Relaxed structures: HCoOCl

Films of HCoOCl with (11-20) faces were cut to different thicknesses. Each has the bulk's composition, and bare surfaces. Indices refer to the conventional cell of the ordered crystal (P63mc). The in-plane lattice was held at the bulk's, and all atoms relaxed.

HCoOCl (P63mc), spin-polarized, relaxed in HSE06:
{"group": "P6_3mc", "cell": {"a": 3.374, "c": 10.527}, "sites": [["Cl", "2b", "1/3", "2/3", 0.3527], ["Co", "2b", "1/3", "2/3", 0.0009], ["H", "2a", 0, 0, 0.1681], ["O", "2a", 0, 0, 0.0764]]}

HCoOCl (P63mc), spin-polarized, relaxed in PBEsol:
{"group": "P6_3mc", "cell": {"a": 3.282, "c": 10.313}, "sites": [["Cl", "2b", "1/3", "2/3", 0.3493], ["Co", "2b", "1/3", "2/3", 0.9975], ["H", "2a", 0, 0, 0.1734], ["O", "2a", 0, 0, 0.078]]}

The (11-20) surface of HCoOCl (P63mc), 4.9 Å film, spin-polarized, relaxed in HSE06:
24
Lattice="10.527 0 0 0 5.8443 0 0 0 16.2821" pbc="T T F"
Cl 6.68 1.456 5.329
Cl 1.417 4.388 5.329
H 8.73 1.367 6.186
H 3.467 4.477 6.186
Co 5.472 0.179 6.62
O 9.61 1.365 6.597
O 4.346 4.48 6.597
Co 0.209 5.665 6.62
Cl 1.617 1.145 8.141
H 3.761 1.212 8.141
O 4.715 1.396 8.141
Co 10.038 2.434 8.141
Co 4.774 3.41 8.141
O 9.979 4.448 8.141
H 9.024 4.632 8.141
Cl 6.881 4.699 8.141
Co 5.472 0.179 9.662
O 9.61 1.365 9.685
O 4.346 4.48 9.685
Co 0.209 5.665 9.662
H 8.73 1.367 10.096
H 3.467 4.477 10.096
Cl 6.68 1.456 10.953
Cl 1.417 4.388 10.953

The (11-20) surface of HCoOCl (P63mc), 4.9 Å film, spin-polarized, relaxed in PBEsol:
24
Lattice="10.3118 0 0 0 5.6846 0 0 0 16.2821" pbc="T T F"
Cl 6.603 1.448 5.384
Cl 1.447 4.236 5.384
H 8.505 1.208 6.158
H 3.349 4.476 6.158
O 9.4 1.18 6.599
O 4.244 4.504 6.599
Co 5.373 0.311 6.721
Co 0.217 5.373 6.721
Cl 1.597 0.998 8.141
H 3.632 1.353 8.141
O 4.61 1.54 8.141
Co 9.856 2.162 8.141
Co 4.7 3.522 8.141
O 9.766 4.144 8.141
H 8.788 4.332 8.141
Cl 6.753 4.687 8.141
Co 5.373 0.311 9.561
Co 0.217 5.373 9.561
O 9.4 1.18 9.683
O 4.244 4.504 9.683
H 8.505 1.208 10.124
H 3.349 4.476 10.124
Cl 6.603 1.448 10.898
Cl 1.447 4.236 10.898

The (11-20) surface of HCoOCl (P63mc), 4.9 Å film, spin-polarized, relaxed in r2SCAN:
24
Lattice="10.2551 0 0 0 5.8198 0 0 0 16.2821" pbc="T T F"
Cl 6.517 1.716 5.383
Cl 1.39 4.104 5.383
H 8.5 1.191 6.159
H 3.372 4.628 6.159
O 9.369 1.122 6.594
O 4.242 4.698 6.594
Co 5.313 0.442 6.653
Co 0.186 5.378 6.653
Cl 1.618 0.87 8.141
H 3.615 1.483 8.141
O 4.577 1.661 8.141
Co 9.811 2.158 8.141
Co 4.683 3.662 8.141
O 9.704 4.159 8.141
H 8.742 4.337 8.141
Cl 6.746 4.95 8.141
Co 5.313 0.442 9.629
Co 0.186 5.378 9.629
O 9.369 1.122 9.688
O 4.242 4.698 9.688
H 8.5 1.191 10.123
H 3.372 4.628 10.123
Cl 6.517 1.716 10.9
Cl 1.39 4.104 10.9

The (11-20) surface of HCoOCl (P63mc), 6.6 Å film, spin-polarized, relaxed in HSE06:
32
Lattice="10.527 0 0 0 5.8443 0 0 0 17.9231" pbc="T T F"
Cl 6.292 1.262 5.879
Cl 1.029 4.582 5.879
H 8.68 2.024 6.456
H 3.416 3.821 6.456
O 9.634 2.102 6.551
O 4.371 3.742 6.551
Co 0.169 0.561 6.84
Co 5.433 5.283 6.84
Cl 1.845 1.878 7.837
Co 5.164 2.451 7.795
Co 10.428 3.393 7.795
Cl 7.108 3.966 7.837
H 3.645 0.49 8.295
H 8.908 5.354 8.295
O 4.611 0.485 8.356
O 9.874 5.36 8.356
H 8.908 2.432 9.628
O 9.874 2.437 9.567
H 3.645 3.412 9.628
O 4.611 3.407 9.567
Co 10.428 0.471 10.128
Cl 7.108 1.044 10.086
Cl 1.845 4.8 10.086
Co 5.164 5.373 10.128
Co 5.433 2.361 11.083
Co 0.169 3.484 11.083
O 4.371 0.82 11.372
O 9.634 5.025 11.372
H 3.416 0.899 11.467
H 8.68 4.946 11.467
Cl 1.029 1.66 12.045
Cl 6.292 4.184 12.045

The (11-20) surface of HCoOCl (P63mc), 6.6 Å film, spin-polarized, relaxed in PBEsol:
32
Lattice="10.3118 0 0 0 5.6846 0 0 0 17.9231" pbc="T T F"
Cl 6.216 1.246 5.991
Cl 1.06 4.438 5.991
H 8.428 1.906 6.482
H 3.272 3.778 6.482
O 9.399 1.989 6.621
O 4.243 3.696 6.621
Co 0.189 0.535 6.971
Co 5.345 5.15 6.971
Co 5.112 2.456 7.796
Co 10.268 3.229 7.796
Cl 1.833 1.809 7.873
Cl 6.989 3.875 7.873
H 3.53 0.578 8.345
H 8.686 5.106 8.345
O 4.516 0.559 8.394
O 9.672 5.126 8.394
O 9.672 2.284 9.529
O 4.516 3.401 9.529
H 8.686 2.264 9.578
H 3.53 3.421 9.578
Cl 6.989 1.033 10.05
Cl 1.833 4.651 10.05
Co 10.268 0.387 10.127
Co 5.112 5.298 10.127
Co 5.345 2.307 10.952
Co 0.189 3.377 10.952
O 4.243 0.854 11.302
O 9.399 4.831 11.302
H 3.272 0.936 11.441
H 8.428 4.749 11.441
Cl 1.06 1.596 11.932
Cl 6.216 4.089 11.932

The (11-20) surface of HCoOCl (P63mc), 6.6 Å film, spin-polarized, relaxed in r2SCAN:
32
Lattice="10.2551 0 0 0 5.8198 0 0 0 17.9231" pbc="T T F"
Cl 6.13 1.183 5.917
Cl 1.003 4.637 5.917
H 8.448 1.995 6.415
H 3.32 3.825 6.415
O 9.403 2.108 6.517
O 4.275 3.712 6.517
Co 0.239 0.63 6.937
Co 5.366 5.19 6.937
Co 4.95 2.375 7.747
Co 10.078 3.445 7.747
Cl 1.86 2.005 7.862
Cl 6.988 3.815 7.862
H 3.505 0.369 8.307
H 8.633 5.451 8.307
O 4.471 0.408 8.4
O 9.598 5.412 8.4
O 9.598 2.502 9.523
O 4.471 3.318 9.523
H 8.633 2.541 9.616
H 3.505 3.279 9.616
Cl 6.988 0.905 10.061
Cl 1.86 4.914 10.061
Co 10.078 0.535 10.176
Co 4.95 5.285 10.176
Co 5.366 2.28 10.987
Co 0.239 3.54 10.987
O 4.275 0.802 11.406
O 9.403 5.018 11.406
H 3.32 0.915 11.508
H 8.448 4.905 11.508
Cl 1.003 1.727 12.006
Cl 6.13 4.093 12.006

The (11-20) surface of HCoOCl (P63mc), 8.2 Å film, spin-polarized, relaxed in HSE06:
40
Lattice="10.527 0 0 0 5.8443 0 0 0 19.5642" pbc="T T F"
Cl 6.319 1.018 5.915
Cl 1.055 4.826 5.915
H 8.727 2.573 6.465
H 3.464 3.271 6.465
Co 10.503 0.783 6.725
O 9.645 2.461 6.72
O 4.381 3.384 6.72
Co 5.239 5.062 6.725
Cl 1.712 1.83 7.968
Co 5.299 2.147 8.014
Co 0.035 3.697 8.014
Cl 6.976 4.015 7.968
O 4.483 0.246 8.26
H 3.519 0.257 8.313
H 8.783 5.587 8.313
O 9.746 5.598 8.26
Co 0.153 0.801 9.782
Cl 6.959 1.099 9.782
H 8.965 2.659 9.782
O 9.929 2.718 9.782
O 4.666 3.126 9.782
H 3.701 3.186 9.782
Cl 1.696 4.746 9.782
Co 5.417 5.043 9.782
O 4.483 0.246 11.304
H 3.519 0.257 11.251
H 8.783 5.587 11.251
O 9.746 5.598 11.304
Cl 1.712 1.83 11.596
Co 5.299 2.147 11.55
Co 0.035 3.697 11.55
Cl 6.976 4.015 11.596
Co 10.503 0.783 12.839
O 9.645 2.461 12.844
O 4.381 3.384 12.844
Co 5.239 5.062 12.839
H 8.727 2.573 13.099
H 3.464 3.271 13.099
Cl 6.319 1.018 13.649
Cl 1.055 4.826 13.649

The (11-20) surface of HCoOCl (P63mc), 8.2 Å film, spin-polarized, relaxed in PBEsol:
40
Lattice="10.3118 0 0 0 5.6846 0 0 0 19.5642" pbc="T T F"
Cl 6.255 0.948 6.198
Cl 1.099 4.737 6.198
H 8.446 2.363 6.717
H 3.29 3.322 6.717
O 9.418 2.389 6.832
O 4.262 3.296 6.832
Co 0.081 0.817 7.099
Co 5.237 4.868 7.099
Co 5.214 2.104 8.038
Co 0.058 3.581 8.038
Cl 1.786 1.911 8.066
Cl 6.942 3.774 8.066
O 4.321 0.29 8.405
O 9.477 5.395 8.405
H 3.343 0.198 8.469
H 8.499 5.487 8.469
Co 0.214 0.786 9.782
Cl 6.834 1.033 9.782
H 8.728 2.606 9.782
O 9.709 2.645 9.782
O 4.553 3.04 9.782
H 3.572 3.079 9.782
Cl 1.678 4.651 9.782
Co 5.37 4.899 9.782
H 3.343 0.198 11.096
H 8.499 5.487 11.096
O 4.321 0.29 11.16
O 9.477 5.395 11.16
Cl 1.786 1.911 11.499
Co 5.214 2.104 11.526
Co 0.058 3.581 11.526
Cl 6.942 3.774 11.499
Co 0.081 0.817 12.465
Co 5.237 4.868 12.465
O 9.418 2.389 12.732
O 4.262 3.296 12.732
H 8.446 2.363 12.847
H 3.29 3.322 12.847
Cl 6.255 0.948 13.367
Cl 1.099 4.737 13.367

The (11-20) surface of HCoOCl (P63mc), 8.2 Å film, spin-polarized, relaxed in r2SCAN:
40
Lattice="10.2551 0 0 0 5.8198 0 0 0 19.5642" pbc="T T F"
Cl 6.228 0.957 5.983
Cl 1.1 4.863 5.983
H 8.513 2.645 6.413
H 3.385 3.175 6.413
O 9.407 2.498 6.738
O 4.279 3.321 6.738
Co 10.225 0.815 6.764
Co 5.097 5.005 6.764
Cl 1.696 1.88 8.003
Co 5.185 2.079 8.024
Co 0.057 3.741 8.024
Cl 6.824 3.94 8.003
H 3.364 0.217 8.319
O 4.331 0.197 8.274
H 8.491 5.603 8.319
O 9.459 5.622 8.274
Co 0.118 0.86 9.782
Cl 6.796 1.032 9.782
H 8.687 2.747 9.782
O 9.656 2.773 9.782
O 4.529 3.047 9.782
H 3.559 3.073 9.782
Cl 1.669 4.788 9.782
Co 5.245 4.96 9.782
H 3.364 0.217 11.245
H 8.491 5.603 11.245
O 4.331 0.197 11.29
O 9.459 5.622 11.29
Co 5.185 2.079 11.54
Co 0.057 3.741 11.54
Cl 1.696 1.88 11.562
Cl 6.824 3.94 11.562
Co 10.225 0.815 12.801
O 9.407 2.498 12.826
O 4.279 3.321 12.826
Co 5.097 5.005 12.801
H 8.513 2.645 13.152
H 3.385 3.175 13.152
Cl 6.228 0.957 13.581
Cl 1.1 4.863 13.581
